Relaxed structures: Ge2Sb4SeTe7

A uniaxial stress strained Ge2Sb4SeTe7 along [010]. Positive strain is tensile. Indices refer to the conventional cell of the ordered crystal (Cm). On the hexagonal axes of the simpler crystal in which Se and Te aren't told apart, [010] is of the type <11-20>. The atoms and the rest of the lattice relaxed, so that the only stress is the imposed one.

Ge2Sb4SeTe7 (Cm), -0.8% uniaxial strain along [010], relaxed in r2SCAN+rVV10:
{"group": "Cm", "cell": {"a": 28.029, "b": 4.181, "c": 7.304, "beta": 95.24}, "sites": [["Ge", "2a", 0.3575, 0, 0.7868], ["Ge", "2a", 0.3575, 0.5, 0.285], ["Sb", "2a", 0.0006, 0.5, 0.4925], ["Sb", "2a", 0.1336, 0.5, 0.2199], ["Sb", "2a", 0.1381, 0, 0.7071], ["Sb", "2a", 0.4978, 0.5, 0.0056], ["Se", "2a", 0.0662, 0, 0.355], ["Te", "2a", 0.0669, 0.5, 0.8553], ["Te", "2a", 0.1949, 0, 0.0689], ["Te", "2a", 0.2004, 0.5, 0.5658], ["Te", "2a", 0.3066, 0.5, 0.9349], ["Te", "2a", 0.3071, 0, 0.435], ["Te", "2a", 0.4342, 0, 0.1446], ["Te", "2a", 0.4386, 0.5, 0.6436]]}

Ge2Sb4SeTe7 (Cm), -0.8% uniaxial strain along [010], relaxed in rVV10:
{"group": "Cm", "cell": {"a": 28.043, "b": 4.286, "c": 7.491, "beta": 95.35}, "sites": [["Ge", "2a", 0.1456, 0.5, 0.2146], ["Ge", "2a", 0.1457, 0, 0.7156], ["Sb", "2a", 0.0015, 0, 0.9935], ["Sb", "2a", 0.3593, 0.5, 0.2917], ["Sb", "2a", 0.3632, 0, 0.7798], ["Sb", "2a", 0.499, 0, 0.5066], ["Se", "2a", 0.433, 0.5, 0.6453], ["Te", "2a", 0.0618, 0, 0.3562], ["Te", "2a", 0.0659, 0.5, 0.855], ["Te", "2a", 0.197, 0.5, 0.5663], ["Te", "2a", 0.1975, 0, 0.0664], ["Te", "2a", 0.2968, 0, 0.4339], ["Te", "2a", 0.3014, 0.5, 0.9305], ["Te", "2a", 0.4322, 0, 0.1447]]}

Ge2Sb4SeTe7 (Cm), -1.6% uniaxial strain along [010], relaxed in r2SCAN+rVV10:
{"group": "Cm", "cell": {"a": 28.138, "b": 4.147, "c": 7.318, "beta": 95.53}, "sites": [["Ge", "2a", 0.3575, 0, 0.7872], ["Ge", "2a", 0.3576, 0.5, 0.2853], ["Sb", "2a", 0.0006, 0.5, 0.4927], ["Sb", "2a", 0.1336, 0.5, 0.2198], ["Sb", "2a", 0.138, 0, 0.7069], ["Sb", "2a", 0.4977, 0.5, 0.0056], ["Se", "2a", 0.0662, 0, 0.3552], ["Te", "2a", 0.0669, 0.5, 0.8553], ["Te", "2a", 0.1948, 0, 0.0691], ["Te", "2a", 0.2003, 0.5, 0.5661], ["Te", "2a", 0.3067, 0.5, 0.9346], ["Te", "2a", 0.3073, 0, 0.4347], ["Te", "2a", 0.4342, 0, 0.1443], ["Te", "2a", 0.4386, 0.5, 0.6432]]}

Ge2Sb4SeTe7 (Cm), -1.6% uniaxial strain along [010], relaxed in rVV10:
{"group": "Cm", "cell": {"a": 28.147, "b": 4.251, "c": 7.507, "beta": 95.63}, "sites": [["Ge", "2a", 0.3544, 0, 0.7855], ["Ge", "2a", 0.3544, 0.5, 0.2846], ["Sb", "2a", 0.0009, 0.5, 0.4935], ["Sb", "2a", 0.1366, 0.5, 0.2202], ["Sb", "2a", 0.1407, 0, 0.7088], ["Sb", "2a", 0.4985, 0.5, 0.0069], ["Se", "2a", 0.0669, 0, 0.354], ["Te", "2a", 0.0678, 0.5, 0.8555], ["Te", "2a", 0.1986, 0, 0.0698], ["Te", "2a", 0.2032, 0.5, 0.5665], ["Te", "2a", 0.3026, 0.5, 0.9332], ["Te", "2a", 0.303, 0, 0.4334], ["Te", "2a", 0.4341, 0, 0.1449], ["Te", "2a", 0.4382, 0.5, 0.6434]]}

Ge2Sb4SeTe7 (Cm), -2.4% uniaxial strain along [010], relaxed in r2SCAN+rVV10:
{"group": "Cm", "cell": {"a": 28.247, "b": 4.114, "c": 7.334, "beta": 95.82}, "sites": [["Ge", "2a", 0.3576, 0, 0.7877], ["Ge", "2a", 0.3577, 0.5, 0.2856], ["Sb", "2a", 0.0007, 0.5, 0.4929], ["Sb", "2a", 0.1336, 0.5, 0.2196], ["Sb", "2a", 0.1378, 0, 0.7068], ["Sb", "2a", 0.4977, 0.5, 0.0055], ["Se", "2a", 0.0663, 0, 0.3553], ["Te", "2a", 0.0668, 0.5, 0.8553], ["Te", "2a", 0.1948, 0, 0.0693], ["Te", "2a", 0.2001, 0.5, 0.5664], ["Te", "2a", 0.3067, 0.5, 0.9344], ["Te", "2a", 0.3073, 0, 0.4346], ["Te", "2a", 0.4342, 0, 0.1439], ["Te", "2a", 0.4387, 0.5, 0.6427]]}

Ge2Sb4SeTe7 (Cm), -2.4% uniaxial strain along [010], relaxed in rVV10:
{"group": "Cm", "cell": {"a": 28.259, "b": 4.217, "c": 7.522, "beta": 95.92}, "sites": [["Ge", "2a", 0.3544, 0, 0.7858], ["Ge", "2a", 0.3545, 0.5, 0.2847], ["Sb", "2a", 0.001, 0.5, 0.4937], ["Sb", "2a", 0.1365, 0.5, 0.2203], ["Sb", "2a", 0.1406, 0, 0.7089], ["Sb", "2a", 0.4985, 0.5, 0.0069], ["Se", "2a", 0.0669, 0, 0.3539], ["Te", "2a", 0.0678, 0.5, 0.8554], ["Te", "2a", 0.1984, 0, 0.0702], ["Te", "2a", 0.2031, 0.5, 0.5669], ["Te", "2a", 0.3026, 0.5, 0.9328], ["Te", "2a", 0.3031, 0, 0.4331], ["Te", "2a", 0.4342, 0, 0.1445], ["Te", "2a", 0.4382, 0.5, 0.6429]]}

Ge2Sb4SeTe7 (Cm), -2.4% uniaxial strain along [010], other dimensions held, relaxed in r2SCAN+rVV10:
{"group": "Cm", "cell": {"a": 27.915, "b": 4.114, "c": 7.289, "beta": 94.94}, "sites": [["Ge", "2a", 0.3574, 0.5, 0.2884], ["Ge", "2a", 0.3574, 0, 0.7906], ["Sb", "2a", 0.0004, 0.5, 0.493], ["Sb", "2a", 0.1343, 0.5, 0.2157], ["Sb", "2a", 0.1388, 0, 0.7025], ["Sb", "2a", 0.4974, 0.5, 0.0059], ["Se", "2a", 0.0664, 0, 0.354], ["Te", "2a", 0.067, 0.5, 0.8537], ["Te", "2a", 0.1961, 0, 0.0633], ["Te", "2a", 0.2017, 0.5, 0.56], ["Te", "2a", 0.3058, 0.5, 0.9396], ["Te", "2a", 0.3066, 0, 0.44], ["Te", "2a", 0.4331, 0, 0.1473], ["Te", "2a", 0.4376, 0.5, 0.6459]]}

Ge2Sb4SeTe7 (Cm), -2.4% uniaxial strain along [010], other dimensions held, relaxed in rVV10:
{"group": "Cm", "cell": {"a": 27.926, "b": 4.217, "c": 7.476, "beta": 95.07}, "sites": [["Ge", "2a", 0.3544, 0.5, 0.2854], ["Ge", "2a", 0.3545, 0, 0.7869], ["Sb", "2a", 0.0008, 0.5, 0.4939], ["Sb", "2a", 0.1371, 0.5, 0.2175], ["Sb", "2a", 0.1412, 0, 0.7056], ["Sb", "2a", 0.4981, 0.5, 0.007], ["Se", "2a", 0.067, 0, 0.354], ["Te", "2a", 0.0679, 0.5, 0.8549], ["Te", "2a", 0.1996, 0, 0.0656], ["Te", "2a", 0.2043, 0.5, 0.5621], ["Te", "2a", 0.302, 0.5, 0.9361], ["Te", "2a", 0.3026, 0, 0.4366], ["Te", "2a", 0.4332, 0, 0.148], ["Te", "2a", 0.4373, 0.5, 0.6464]]}
